Relaxed structures: Zr2Ge

Films of Zr2Ge with (10-10) faces were cut to different thicknesses. Each has the bulk's composition, and bare surfaces. The in-plane lattice was held at the bulk's, and all atoms relaxed.

The (10-10) surface of Zr2Ge (P-62m), 6.4 Å film, relaxed in r2SCAN:
9
Lattice="7.4482 0 0 0 3.811 0 0 0 18.1757" pbc="T T F"
Zr 5.408 0 6.724
Ge 7.434 1.906 7.055
Zr 2.738 1.906 7.276
Zr 0.708 0 9.088
Ge 3.576 0 9.088
Zr 5.522 1.906 9.088
Zr 2.738 1.906 10.9
Ge 7.434 1.906 11.121
Zr 5.408 0 11.452

The (10-10) surface of Zr2Ge (P-62m), 6.4 Å film, relaxed in PBEsol:
9
Lattice="7.3885 0 0 0 3.7603 0 0 0 18.1757" pbc="T T F"
Zr 5.336 0 6.797
Ge 7.387 1.88 7.07
Zr 2.715 1.88 7.291
Zr 0.735 0 9.088
Ge 3.544 0 9.088
Zr 5.482 1.88 9.088
Zr 2.715 1.88 10.884
Ge 7.387 1.88 11.106
Zr 5.336 0 11.378

The (10-10) surface of Zr2Ge (P-62m), 12.8 Å film, relaxed in r2SCAN:
18
Lattice="7.4482 0 0 0 3.811 0 0 0 24.5743" pbc="T T F"
Zr 5.439 0 6.718
Ge 7.447 1.906 7.078
Zr 2.754 1.906 7.234
Ge 3.635 0 8.956
Zr 0.708 0 9.077
Zr 5.578 1.906 9.135
Zr 2.761 1.906 10.718
Ge 7.439 1.906 11.232
Zr 5.205 0 11.69
Zr 1.481 0 12.884
Ge 3.715 1.906 13.342
Zr 6.485 1.906 13.857
Zr 1.854 1.906 15.439
Zr 4.432 0 15.497
Ge 7.359 0 15.619
Zr 6.478 1.906 17.34
Ge 3.723 1.906 17.496
Zr 1.715 0 17.856

The (10-10) surface of Zr2Ge (P-62m), 12.8 Å film, relaxed in PBEsol:
18
Lattice="7.3885 0 0 0 3.7603 0 0 0 24.5743" pbc="T T F"
Zr 5.36 0 6.776
Ge 7.383 1.88 7.112
Zr 2.726 1.88 7.279
Ge 3.608 0 8.993
Zr 0.718 0 9.098
Zr 5.541 1.88 9.163
Zr 2.742 1.88 10.743
Ge 7.388 1.88 11.235
Zr 5.171 0 11.696
Zr 1.477 0 12.879
Ge 3.693 1.88 13.34
Zr 6.437 1.88 13.831
Zr 1.847 1.88 15.411
Zr 4.412 0 15.476
Ge 7.302 0 15.582
Zr 6.42 1.88 17.295
Ge 3.689 1.88 17.462
Zr 1.666 0 17.798

The (10-10) surface of Zr2Ge (P-62m), 19.2 Å film, relaxed in r2SCAN:
27
Lattice="7.4482 0 0 0 3.811 0 0 0 30.9728" pbc="T T F"
Zr 5.451 0 6.692
Ge 0.006 1.906 7.053
Zr 2.763 1.906 7.212
Ge 3.639 0 8.932
Zr 0.711 0 9.054
Zr 5.583 1.906 9.108
Zr 2.769 1.906 10.691
Ge 0 1.906 11.211
Zr 5.206 0 11.656
Zr 1.496 0 12.871
Ge 3.707 1.906 13.339
Zr 6.472 1.906 13.828
Zr 4.422 0 15.486
Ge 7.441 0 15.486
Zr 1.907 1.906 15.486
Zr 6.472 1.906 17.145
Ge 3.707 1.906 17.634
Zr 1.496 0 18.102
Zr 5.206 0 19.316
Ge 0 1.906 19.762
Zr 2.769 1.906 20.282
Zr 0.711 0 21.919
Zr 5.583 1.906 21.865
Ge 3.639 0 22.041
Zr 2.763 1.906 23.761
Ge 0.006 1.906 23.92
Zr 5.451 0 24.281

The (10-10) surface of Zr2Ge (P-62m), 19.2 Å film, relaxed in PBEsol:
27
Lattice="7.3885 0 0 0 3.7603 0 0 0 30.9728" pbc="T T F"
Zr 5.371 0 6.78
Ge 0.002 1.88 7.116
Zr 2.735 1.88 7.286
Ge 3.612 0 8.996
Zr 0.721 0 9.102
Zr 5.545 1.88 9.165
Zr 2.749 1.88 10.741
Ge 0.008 1.88 11.243
Zr 5.17 0 11.689
Zr 1.486 0 12.895
Ge 3.68 1.88 13.36
Zr 6.419 1.88 13.832
Zr 4.388 0 15.486
Ge 7.379 0 15.486
Zr 1.898 1.88 15.486
Zr 6.419 1.88 17.141
Ge 3.68 1.88 17.613
Zr 1.486 0 18.078
Zr 5.17 0 19.283
Ge 0.008 1.88 19.73
Zr 2.749 1.88 20.232
Zr 5.545 1.88 21.808
Zr 0.721 0 21.871
Ge 3.612 0 21.977
Zr 2.735 1.88 23.686
Ge 0.002 1.88 23.857
Zr 5.371 0 24.193
